Relaxed structures: Nb6AlSb

A uniaxial stress strained Nb6AlSb along [111]. Positive strain is tensile. Indices refer to the conventional cell of the ordered crystal (Pm-3). The atoms and the rest of the lattice relaxed, so that the only stress is the imposed one.

Nb6AlSb (Pm-3), +0.5% uniaxial strain along [111], relaxed in PBE (VASP):
{"group": "R-3", "cell": {"a": 7.405, "c": 9.132}, "sites": [["Al", "3b", 0, 0, 0.5], ["Nb", "18f", 0.0033, 0.2504, 0.252], ["Sb", "3a", 0, 0, 0]]}

Nb6AlSb (Pm-3), +1% uniaxial strain along [111], relaxed in PBE (VASP):
{"group": "R-3", "cell": {"a": 7.39, "c": 9.178}, "sites": [["Al", "3b", 0, 0, 0.5], ["Nb", "18f", 0.0033, 0.2494, 0.2519], ["Sb", "3a", 0, 0, 0]]}

Nb6AlSb (Pm-3), +1.5% uniaxial strain along [111], relaxed in PBE (VASP):
{"group": "R-3", "cell": {"a": 7.379, "c": 9.223}, "sites": [["Al", "3b", 0, 0, 0.5], ["Nb", "18f", 0.003, 0.2479, 0.2517], ["Sb", "3a", 0, 0, 0]]}

Nb6AlSb (Pm-3), +1.5% uniaxial strain along [111], other dimensions held, relaxed in PBE (VASP):
{"group": "R-3", "cell": {"a": 7.419, "c": 9.223}, "sites": [["Al", "3b", 0, 0, 0.5], ["Nb", "18f", 0.0032, 0.2486, 0.2519], ["Sb", "3a", 0, 0, 0]]}
